Relaxed structures: LiCl

In LiCl, a fraction x of the Cl atoms was replaced by H. Every composition used one cell of 8 atoms with 4 of these sites, and the atoms and the lattice relaxed.

Li4HCl3 (Pm-3m), unstable to distortion according to a learned potential, relaxed in PBE (Quantum ESPRESSO):
{"group": "Pm-3m", "cell": {"a": 5.0}, "sites": [["Cl", "3d", 0, 0, 0.5], ["H", "1b", 0.5, 0.5, 0.5], ["Li", "1a", 0, 0, 0], ["Li", "3c", 0, 0.5, 0.5]]}

Li2HCl (P4/mmm), relaxed in PBEsol (VASP):
{"group": "P4/mmm", "cell": {"a": 3.368, "c": 4.7}, "sites": [["Cl", "1c", 0.5, 0.5, 0], ["H", "1b", 0, 0, 0.5], ["Li", "1a", 0, 0, 0], ["Li", "1d", 0.5, 0.5, 0.5]]}

Li2HCl (P4/mmm), relaxed in PBE (Quantum ESPRESSO):
{"group": "P4/mmm", "cell": {"a": 3.418, "c": 4.743}, "sites": [["Cl", "1c", 0.5, 0.5, 0], ["H", "1b", 0, 0, 0.5], ["Li", "1a", 0, 0, 0], ["Li", "1d", 0.5, 0.5, 0.5]]}

Li4H3Cl (Pm-3m), unstable to distortion according to a learned potential, relaxed in PBEsol (VASP):
{"group": "Pm-3m", "cell": {"a": 4.476}, "sites": [["Cl", "1a", 0, 0, 0], ["H", "3c", 0, 0.5, 0.5], ["Li", "1b", 0.5, 0.5, 0.5], ["Li", "3d", 0, 0, 0.5]]}

Li4H3Cl (Pm-3m), unstable to distortion according to a learned potential, relaxed in PBE (Quantum ESPRESSO):
{"group": "Pm-3m", "cell": {"a": 4.52}, "sites": [["Cl", "1a", 0, 0, 0], ["H", "3c", 0, 0.5, 0.5], ["Li", "1b", 0.5, 0.5, 0.5], ["Li", "3d", 0, 0, 0.5]]}
